Relaxed structures: Ca3AsPO8

In Ca3AsPO8, every As atom was replaced by Sb or Bi. Each began in the structure of Ca3AsPO8, and the atoms and the lattice relaxed within its symmetry.

Ca3SbPO8 (R3m), held on the lattice of Ca3AsPO8, relaxed in PBEsol (VASP):
{"group": "R3m", "cell": {"a": 5.37, "c": 18.697}, "sites": [["Ca", "3a", 0, 0, 0.0033], ["Ca", "3a", 0, 0, 0.1972], ["Ca", "3a", 0, 0, 0.8014], ["O", "3a", 0, 0, 0.3211], ["O", "3a", 0, 0, 0.6919], ["O", "9b", 0.1757, 0.3514, 0.099], ["O", "9b", 0.1877, 0.3753, 0.5633], ["P", "3a", 0, 0, 0.4041], ["Sb", "3a", 0, 0, 0.5942]]}
